Trigonal CoPd2Cu4 from first principles

This crystal was modelled from CoPd2Ni4 (R3m; itself made from Ni by substitution) by replacing Ni by Cu.

The geometry is from PBEsol (VASP, 500 eV cutoff) under symmetry constraints. Values from the machine-learned potential MACE-MPA-0 follow a separate relaxation.

Computing times, on virtual CPUs of a shared Intel Xeon server
Method | k-points | One run
PBEsol (VASP) | 15×15×15 | 5.3 min on 16 CPUs
MACE-MPA-0 | n/a | under 1 s on 1 CPU
One run is the wall time to compute the 7-atom cell from scratch, at fixed geometry with those k-points, plus any analysis of its bands, orbitals and charges, which differs between methods.

The density of states is a broadened average over interpolated bands, and can be 20% or more from the value at the Fermi level itself. The spins were started parallel, and another order may lie lower.

Property | PBEsol | MACE-MPA-0
Formation energy (eV/atom) | 0.030 | 0.025
Spin moment per atom (μB) | 0.26 | n/a
Volume per atom (Å³) | 12.32 | 13.06
Bulk modulus (GPa) | n/a | 148
Density of states at E_F (states/eV per atom) | 0.66 | n/a

It has no band gap in PBEsol, and the states at the Fermi level are mainly Co d and Pd d.

At 0 K, MACE-MPA-0 finds no imaginary vibration at the zone centre. In PBEsol it is unstable against its elements.

The crystal is trigonal (R3m). Its primitive cell in extended XYZ format, in Å:
7
Lattice="2.614 0 0 -1.307 -2.2638 0 0 1.5092 -14.5733" pbc="T T T"
Co 1.307 -0.755 -8.214
Cu 1.307 -0.755 -2.213
Cu 0 -1.509 -4.211
Cu 0 0 -6.226
Cu 0 0 -12.481
Pd 0 0 -0.059
Pd 1.307 0.755 -10.316